Relaxed structures: SrAgAs

In SrAgAs, one Ag atom in 8 was replaced by Mg, Cd or Pb. All runs used one cell of 24 atoms, in which the atoms and the lattice relaxed.

Mg substituting for Ag in SrAgAs (P63/mmc), 1 in 8, relaxed in r2SCAN (VASP):
{"group": "P-6m2", "cell": {"a": 9.115, "c": 8.382}, "sites": [["Ag", "1a", 0, 0, 0], ["Ag", "3j", 0.5003, 0.0005, 0], ["Ag", "3k", 0.1669, 0.3337, 0.5], ["As", "1b", 0, 0, 0.5], ["As", "1e", "2/3", "1/3", 0], ["As", "3j", 0.1674, 0.3349, 0], ["As", "3k", 0.5032, 0.0064, 0.5], ["Mg", "1f", "2/3", "1/3", 0.5], ["Sr", "2h", "1/3", "2/3", 0.2497], ["Sr", "6n", 0.3249, 0.1625, 0.244]]}

Mg substituting for Ag in SrAgAs (P63/mmc), 1 in 8, relaxed in PBEsol (VASP):
{"group": "P-6m2", "cell": {"a": 9.033, "c": 8.251}, "sites": [["Ag", "1a", 0, 0, 0], ["Ag", "3j", 0.5002, 0.0004, 0], ["Ag", "3k", 0.1666, 0.3332, 0.5], ["As", "1b", 0, 0, 0.5], ["As", "1e", "2/3", "1/3", 0], ["As", "3j", 0.1675, 0.3349, 0], ["As", "3k", 0.5016, 0.0031, 0.5], ["Mg", "1f", "2/3", "1/3", 0.5], ["Sr", "2h", "1/3", "2/3", 0.2496], ["Sr", "6n", 0.3253, 0.1627, 0.2442]]}

Cd substituting for Ag in SrAgAs (P63/mmc), 1 in 8, relaxed in r2SCAN (VASP):
{"group": "P-6m2", "cell": {"a": 9.132, "c": 8.375}, "sites": [["Ag", "1a", 0, 0, 0], ["Ag", "3j", 0.5002, 0.0005, 0], ["Ag", "3k", 0.1658, 0.3316, 0.5], ["As", "1b", 0, 0, 0.5], ["As", "1e", "2/3", "1/3", 0], ["As", "3j", 0.167, 0.3339, 0], ["As", "3k", 0.0033, 0.5017, 0.5], ["Cd", "1f", "2/3", "1/3", 0.5], ["Sr", "2h", "1/3", "2/3", 0.2474], ["Sr", "6n", 0.3283, 0.1642, 0.2454]]}

Cd substituting for Ag in SrAgAs (P63/mmc), 1 in 8, relaxed in PBEsol (VASP):
{"group": "P-6m2", "cell": {"a": 9.04, "c": 8.257}, "sites": [["Ag", "1a", 0, 0, 0], ["Ag", "3j", 0.5002, 0.0004, 0], ["Ag", "3k", 0.1657, 0.3313, 0.5], ["As", "1b", 0, 0, 0.5], ["As", "1e", "2/3", "1/3", 0], ["As", "3j", 0.167, 0.3339, 0], ["As", "3k", 0.0044, 0.5022, 0.5], ["Cd", "1f", "2/3", "1/3", 0.5], ["Sr", "2h", "1/3", "2/3", 0.2473], ["Sr", "6n", 0.3285, 0.1642, 0.2455]]}

Pb substituting for Ag in SrAgAs (P63/mmc), 1 in 8, spin-polarized, relaxed in r2SCAN (VASP):
{"group": "P3m1", "cell": {"a": 9.128, "c": 8.592}, "sites": [["Ag", "1a", 0, 0, 0.2394], ["Ag", "3d", 0.1639, 0.3279, 0.7496], ["Ag", "3d", 0.5008, 0.0015, 0.2501], ["As", "1a", 0, 0, 0.7439], ["As", "1c", "2/3", "1/3", 0.2355], ["As", "3d", 0.0201, 0.51, 0.7718], ["As", "3d", 0.1667, 0.3334, 0.2557], ["Pb", "1c", "2/3", "1/3", 0.7084], ["Sr", "1b", "1/3", "2/3", 0.0141], ["Sr", "1b", "1/3", "2/3", 0.5029], ["Sr", "3d", 0.3234, 0.1617, 0.4886], ["Sr", "3d", 0.3396, 0.1698, 0.0007]]}

Pb substituting for Ag in SrAgAs (P63/mmc), 1 in 8, spin-polarized, relaxed in PBEsol (VASP):
{"group": "P3m1", "cell": {"a": 9.037, "c": 8.467}, "sites": [["Ag", "1a", 0, 0, 0.2382], ["Ag", "3d", 0.1644, 0.3287, 0.7482], ["Ag", "3d", 0.5009, 0.0017, 0.2495], ["As", "1a", 0, 0, 0.7441], ["As", "1c", "2/3", "1/3", 0.2333], ["As", "3d", 0.0198, 0.5099, 0.7749], ["As", "3d", 0.1668, 0.3336, 0.2567], ["Pb", "1c", "2/3", "1/3", 0.7057], ["Sr", "1b", "1/3", "2/3", 0.0154], ["Sr", "1b", "1/3", "2/3", 0.503], ["Sr", "3d", 0.3218, 0.1609, 0.4885], ["Sr", "3d", 0.3384, 0.1692, 0.0004]]}
